Computed properties of Sr2IrCd2 (C2/m)

This crystal was derived from Sr2IrGa2 (C2/m) by replacing Ga by Cd.

How was it computed?
Our DFT code relaxed the cell in r2SCAN, with our DFT code's soft PAW datasets, plane waves to 500 eV, Gaussian smearing of 0.1 eV. That geometry also served for PBEsol+SOC (our DFT code). A copy was also relaxed with the hybrid HSE06 (our DFT code) and PBEsol (GPAW).

Computing times, on virtual CPUs of a shared Intel Xeon server
Method | k-points | One run
r2SCAN (our DFT code) | 7×7×3 | 3.2 min on 4 CPUs
r2SCAN (VASP) | 7×7×3 | not given
PBEsol (GPAW) | 7×7×3 | not given
PBEsol+SOC (our DFT code) | 7×7×3 | 8 min on 2 CPUs
r2SCAN+D3(BJ)-ATM+SOC (our DFT code) | 7×7×3 | 5.9 min on 4 CPUs
HSE06 (our DFT code) | 7×7×3 | 2.4 min on 16 CPUs
One run is the wall time to compute the 10-atom cell from scratch, at fixed geometry with those k-points, plus any analysis of its bands, orbitals and charges, which differs between methods.

HSE06 tends to make a metal's bands too wide and its moments too large, so a GGA is often nearer to measurement. The density of states is a broadened average over interpolated bands, and can be 20% or more from the value at the Fermi level itself.

What does the calculation predict?
Formation energy (eV/atom): r2SCAN gives −0.299, HSE06 gives −0.249, PBEsol gives −0.216
Volume per atom (Å³): r2SCAN gives 28.47, HSE06 gives 29.02, PBEsol gives 27.41
Density of states at E_F (states/eV per atom): r2SCAN gives 0.45, HSE06 gives 0.38, PBEsol gives 0.47, PBEsol+SOC gives 0.52

It has no band gap in r2SCAN. It has none in HSE06 either. GAM in the program VASP disagrees on the formation energy, giving 0.030 eV/atom.

What is known of its stability?
At 0 K, the machine-learned potential MACE-MPA-0 finds no imaginary vibration in a supercell of 40 atoms.

Where are the atoms?
The crystal is monoclinic (C2/m). Its primitive cell in POSCAR format:
Sr2IrCd2
1.0
5.7784 -2.2007 0.1477
5.7784 2.2007 0.1477
-4.7885 0 11.0712
Cd Sr Ir
4 4 2
Direct
0.3142 0.3142 0.9471
0.6858 0.6858 0.0529
0.4833 0.4833 0.6135
0.5167 0.5167 0.3865
0.0025 0.0025 0.1614
0.9975 0.9975 0.8386
0.2013 0.2013 0.6378
0.7987 0.7987 0.3622
0.3116 0.3116 0.1823
0.6884 0.6884 0.8177